Relaxed structures: In6WO12

Biaxial strain was applied to In6WO12 in the (0001) plane. Positive strain is tensile. The atoms and the rest of the lattice relaxed, so that the only stress is the imposed one.

In6WO12 (R-3), relaxed in PBEsol (Quantum ESPRESSO):
{"group": "R-3", "cell": {"a": 9.5, "c": 8.938}, "sites": [["In", "18f", 0.0332, 0.7836, 0.6439], ["O", "18f", 0.0165, 0.8393, 0.8807], ["O", "18f", 0.0192, 0.8006, 0.3945], ["W", "3a", 0, 0, 0]]}

In6WO12 (R-3), -1.5% biaxial strain in the (0001) plane, relaxed in PBEsol (Quantum ESPRESSO):
{"group": "R-3", "cell": {"a": 9.358, "c": 9.063}, "sites": [["In", "18f", 0.0344, 0.7837, 0.6449], ["O", "18f", 0.0207, 0.8021, 0.3958], ["O", "18f", 0.0211, 0.8405, 0.8814], ["W", "3a", 0, 0, 0]]}

In6WO12 (R-3), -0.75% biaxial strain in the (0001) plane, relaxed in PBEsol (Quantum ESPRESSO):
{"group": "R-3", "cell": {"a": 9.429, "c": 8.999}, "sites": [["In", "18f", 0.0338, 0.7836, 0.6444], ["O", "18f", 0.0188, 0.8399, 0.881], ["O", "18f", 0.0199, 0.8014, 0.3952], ["W", "3a", 0, 0, 0]]}

In6WO12 (R-3), +0.75% biaxial strain in the (0001) plane, relaxed in PBEsol (Quantum ESPRESSO):
{"group": "R-3", "cell": {"a": 9.572, "c": 8.879}, "sites": [["In", "18f", 0.0326, 0.7835, 0.6436], ["O", "18f", 0.0142, 0.8388, 0.8804], ["O", "18f", 0.0185, 0.7998, 0.394], ["W", "3a", 0, 0, 0]]}

In6WO12 (R-3), +1.5% biaxial strain in the (0001) plane, relaxed in PBEsol (Quantum ESPRESSO):
{"group": "R-3", "cell": {"a": 9.643, "c": 8.823}, "sites": [["In", "18f", 0.0321, 0.7835, 0.6433], ["O", "18f", 0.0121, 0.8384, 0.8801], ["O", "18f", 0.0177, 0.7989, 0.3936], ["W", "3a", 0, 0, 0]]}

In6WO12 (R-3), +1.5% biaxial strain in the (0001) plane, other dimensions held, relaxed in PBEsol (Quantum ESPRESSO):
{"group": "R-3", "cell": {"a": 9.643, "c": 8.938}, "sites": [["In", "18f", 0.0318, 0.7836, 0.6436], ["O", "18f", 0.0113, 0.8381, 0.8805], ["O", "18f", 0.0177, 0.7989, 0.3943], ["W", "3a", 0, 0, 0]]}
